Relaxed structures: Hf3TiP4

Films of Hf3TiP4 with (11-20) faces were cut to different thicknesses. Each has the bulk's composition, and bare surfaces. The in-plane lattice was held at the bulk's, and all atoms relaxed.

The (11-20) surface of Hf3TiP4 (P3m1), 3.6 Å film, relaxed in r2SCAN:
16
Lattice="12.1784 0 0 0 6.2867 0 0 0 14.7945" pbc="T T F"
P 10.516 1.908 6.193
P 4.29 2.282 6.245
P 7.39 5.051 6.193
P 1.438 5.425 6.245
Hf 5.846 0.526 7.169
Hf 12.061 3.669 7.169
Hf 8.953 0.336 7.397
Ti 2.864 0.71 7.397
Hf 8.953 3.48 7.397
Ti 2.864 3.853 7.397
Hf 12.061 0.526 7.626
Hf 5.846 3.669 7.626
P 1.438 2.282 8.55
P 4.29 5.425 8.55
P 7.39 1.908 8.601
P 10.516 5.051 8.601

The (11-20) surface of Hf3TiP4 (P3m1), 3.6 Å film, relaxed in PBEsol:
16
Lattice="12.1191 0 0 0 6.2165 0 0 0 14.7945" pbc="T T F"
P 10.478 1.8 6.193
P 7.341 4.907 6.193
P 4.278 2.343 6.258
P 1.422 5.451 6.258
Hf 5.822 0.522 7.071
Hf 11.997 3.63 7.071
Hf 8.91 0.241 7.397
Ti 2.85 0.791 7.397
Hf 8.91 3.349 7.398
Ti 2.85 3.899 7.397
Hf 11.997 0.522 7.723
Hf 5.822 3.63 7.723
P 1.422 2.343 8.537
P 4.278 5.451 8.537
P 7.341 1.799 8.601
P 10.478 4.908 8.601

The (11-20) surface of Hf3TiP4 (P3m1), 5.4 Å film, relaxed in r2SCAN:
24
Lattice="12.1784 0 0 0 6.2867 0 0 0 16.5891" pbc="T T F"
P 7.407 5.218 6.288
P 1.421 5.294 6.345
P 10.51 1.303 6.409
P 4.287 2.846 6.462
Hf 5.947 0.936 6.716
Hf 8.878 3.225 6.723
Hf 12.142 3.264 6.685
Ti 2.771 0.962 6.846
Hf 8.897 0.102 8.295
Hf 12.098 0.151 8.295
P 7.414 2.081 8.295
P 1.4 2.16 8.295
Hf 5.895 4.041 8.295
Ti 2.804 4.077 8.295
P 10.516 4.334 8.295
P 4.328 6.11 8.295
Ti 2.771 0.962 9.743
Hf 5.947 0.936 9.873
Hf 8.878 3.225 9.866
Hf 12.142 3.264 9.904
P 4.287 2.846 10.127
P 10.51 1.303 10.18
P 1.421 5.294 10.244
P 7.407 5.218 10.302

The (11-20) surface of Hf3TiP4 (P3m1), 5.4 Å film, relaxed in PBEsol:
24
Lattice="12.1191 0 0 0 6.2165 0 0 0 16.5891" pbc="T T F"
P 1.423 5.228 6.341
P 7.37 5.164 6.284
P 10.46 1.254 6.451
P 4.257 2.848 6.518
Hf 5.916 0.947 6.711
Hf 8.83 3.171 6.716
Hf 12.088 3.205 6.685
Ti 2.75 0.964 6.827
Hf 8.845 0.077 8.295
Hf 12.057 0.121 8.295
P 1.407 2.132 8.295
P 7.373 2.06 8.295
Hf 5.886 4.036 8.295
Ti 2.78 4.062 8.295
P 10.465 4.256 8.295
P 4.296 6.079 8.295
Ti 2.75 0.964 9.762
Hf 5.916 0.947 9.879
Hf 8.83 3.171 9.873
Hf 12.088 3.205 9.904
P 10.46 1.254 10.138
P 4.257 2.848 10.071
P 1.423 5.228 10.248
P 7.37 5.164 10.305

The (11-20) surface of Hf3TiP4 (P3m1), 7.2 Å film, relaxed in r2SCAN:
32
Lattice="12.1784 0 0 0 6.2867 0 0 0 18.3836" pbc="T T F"
P 7.398 5.226 6.216
P 1.434 5.269 6.29
P 10.51 1.338 6.406
P 4.279 2.82 6.477
Hf 5.948 0.949 6.798
Hf 8.856 3.225 6.79
Hf 12.173 3.245 6.791
Ti 2.766 0.948 6.917
Hf 8.883 0.055 8.127
Hf 12.113 0.086 8.134
Ti 2.783 4.14 8.143
Hf 5.912 4.119 8.131
P 10.502 4.28 8.341
P 1.435 2.126 8.437
P 7.409 2.09 8.416
P 4.316 6.186 8.37
P 1.435 5.269 9.946
P 10.502 1.137 10.043
P 4.316 3.043 10.013
P 7.409 5.233 9.967
Ti 2.783 0.997 10.24
Hf 12.113 3.229 10.25
Hf 5.912 0.975 10.252
Hf 8.883 3.198 10.257
Ti 2.766 4.091 11.467
Hf 8.856 0.081 11.594
Hf 12.173 0.102 11.593
Hf 5.948 4.093 11.585
P 4.279 5.964 11.907
P 10.51 4.481 11.978
P 1.434 2.126 12.093
P 7.398 2.083 12.168

The (11-20) surface of Hf3TiP4 (P3m1), 7.2 Å film, relaxed in PBEsol:
32
Lattice="12.1191 0 0 0 6.2165 0 0 0 18.3836" pbc="T T F"
P 7.361 5.172 6.22
P 1.438 5.206 6.301
P 10.459 1.295 6.453
P 4.247 2.816 6.537
Hf 5.918 0.952 6.812
Hf 8.808 3.177 6.799
Hf 12.116 3.193 6.804
Ti 2.748 0.945 6.925
Hf 8.834 0.038 8.139
Hf 12.064 0.068 8.15
Hf 5.895 4.095 8.144
Ti 2.764 4.111 8.166
P 7.372 2.069 8.429
P 10.452 4.214 8.361
P 4.285 6.135 8.397
P 1.436 2.102 8.451
P 1.436 5.21 9.933
P 10.452 1.106 10.022
P 4.285 3.026 9.987
P 7.372 5.177 9.954
Ti 2.764 1.003 10.218
Hf 5.895 0.987 10.239
Hf 8.834 3.147 10.245
Hf 12.064 3.176 10.234
Ti 2.748 4.053 11.458
Hf 8.808 0.068 11.585
Hf 12.116 0.085 11.579
Hf 5.918 4.061 11.571
P 4.247 5.924 11.847
P 10.459 4.404 11.931
P 1.438 2.098 12.083
P 7.361 2.064 12.164

The (11-20) surface of Hf3TiP4 (P3m1), 9.0 Å film, relaxed in r2SCAN:
40
Lattice="12.1784 0 0 0 6.2867 0 0 0 20.1782" pbc="T T F"
P 7.393 5.222 6.24
P 1.432 5.267 6.306
P 10.518 1.28 6.389
P 4.285 2.866 6.45
Hf 5.894 0.929 6.74
Hf 8.905 3.235 6.718
Hf 12.137 3.245 6.727
Ti 2.803 0.939 6.844
Hf 8.89 0.083 8.135
Ti 2.786 4.082 8.144
Hf 12.126 0.091 8.183
Hf 5.897 4.101 8.161
P 1.433 2.114 8.316
P 7.405 2.098 8.277
P 10.503 4.293 8.325
P 4.295 6.175 8.377
Ti 2.741 1.116 10.089
Hf 5.961 1.056 10.089
P 10.497 1.073 10.089
P 4.299 3.136 10.089
Hf 8.845 3.143 10.089
Hf 12.157 3.182 10.089
P 7.41 5.242 10.089
P 1.479 5.267 10.089
P 4.295 6.175 11.802
P 1.433 2.114 11.862
P 7.405 2.098 11.902
P 10.503 4.293 11.853
Hf 8.89 0.083 12.043
Hf 12.126 0.091 11.995
Ti 2.786 4.082 12.034
Hf 5.897 4.101 12.017
Ti 2.803 0.939 13.334
Hf 5.894 0.929 13.438
Hf 8.905 3.235 13.46
Hf 12.137 3.245 13.451
P 4.285 2.866 13.728
P 10.518 1.28 13.789
P 7.393 5.222 13.938
P 1.432 5.267 13.872

The (11-20) surface of Hf3TiP4 (P3m1), 9.0 Å film, relaxed in PBEsol:
40
Lattice="12.1191 0 0 0 6.2165 0 0 0 20.1782" pbc="T T F"
P 1.43 5.206 6.327
P 7.356 5.164 6.26
P 10.469 1.235 6.451
P 4.255 2.86 6.519
Hf 8.864 3.186 6.733
Hf 12.076 3.194 6.745
Hf 5.858 0.927 6.76
Ti 2.786 0.935 6.859
Hf 8.835 0.058 8.173
Hf 12.083 0.067 8.224
Ti 2.763 4.066 8.18
Hf 5.883 4.083 8.201
P 1.434 2.094 8.334
P 7.367 2.075 8.291
P 10.454 4.231 8.351
P 4.262 6.12 8.407
P 10.448 1.045 10.089
Ti 2.725 1.108 10.089
Hf 5.932 1.052 10.089
P 4.264 3.123 10.089
Hf 8.799 3.102 10.089
Hf 12.104 3.145 10.089
P 1.496 5.204 10.089
P 7.373 5.187 10.089
P 1.434 2.094 11.844
P 10.454 4.231 11.827
P 4.262 6.12 11.771
P 7.367 2.075 11.888
Hf 8.835 0.058 12.005
Hf 12.083 0.067 11.955
Ti 2.763 4.066 11.998
Hf 5.883 4.083 11.977
Ti 2.786 0.935 13.319
Hf 5.858 0.927 13.418
Hf 8.864 3.186 13.445
Hf 12.076 3.194 13.433
P 10.469 1.235 13.727
P 4.255 2.86 13.659
P 1.43 5.206 13.851
P 7.356 5.164 13.918
